Tetragonal SrPbH4 from first principles

This crystal was modelled from BaPbF4 (P4/nmm; itself made from BaSnF4 by substitution) by replacing Ba by Sr, then replacing F by H.

How was it computed?
VASP relaxed the cell in r2SCAN+D3(BJ), with PBE PAW potentials (H, Sr_sv, Pb_d), a 520 eV cutoff, Gaussian smearing of 0.02 eV. That geometry also served for the hybrid HSE06@PBE (GPAW). A copy was also relaxed with rev-vdW-DF2 (Quantum ESPRESSO).

Computing times, on virtual CPUs of a shared Intel Xeon server
Method | k-points | One run
r2SCAN+D3(BJ) (VASP) | 6×6×3 | not given
rev-vdW-DF2 (Quantum ESPRESSO) | 6×6×3 | 2.9 min on 4 CPUs
LAK (VASP) | 6×6×3 | not given
HSE06@PBE (GPAW) | 4×4×2 | not given
One run is the wall time to compute the 12-atom cell from scratch, at fixed geometry with those k-points, plus any analysis of its bands, orbitals and charges, which differs between methods.

A machine-learned potential finds that this structure, once disturbed, distorts and gains at least 7 meV per atom. Spin-orbit coupling is left out of the properties listed below, though the crystal holds Pb.

Where are the atoms?
{"space_group": "P4/nmm (No. 129, origin choice 1)", "abc_angstrom": [4.217, 4.217, 9.837], "angles": [90, 90, 90], "sites": [["H", "4f", 0, 0, 0.1965], ["H", "2b", 0, 0, 0.5], ["H", "2c", 0, 0.5, 0.3347], ["Sr", "2c", 0.5, 0, 0.3713], ["Pb", "2c", 0, 0.5, 0.1342]]}

What does the calculation predict?
Method | Band gap (eV) | Formation energy (eV/atom) | Volume per atom (Å³) | Harmonic-mean electron mass (m_e)
r2SCAN+D3(BJ) | 1.00 | −0.203 | 14.57 | 0.154
HSE06@PBE | 1.27 | n/a | n/a | n/a
rev-vdW-DF2 | 0.83 | −0.159 | 14.81 | n/a

In r2SCAN+D3(BJ) the gap is nearly direct; the valence edge is mainly H s; the conduction edge is mainly Pb p. Local-orbital vdW-DF-C09 in the program SIESTA disagrees on the band gap, giving 0.42 eV.

What is known of its stability?
At 0 K, local-orbital vdW-DF-C09 in the program SIESTA finds it unstable, with imaginary vibration at the zone centre (down to 477i cm⁻¹).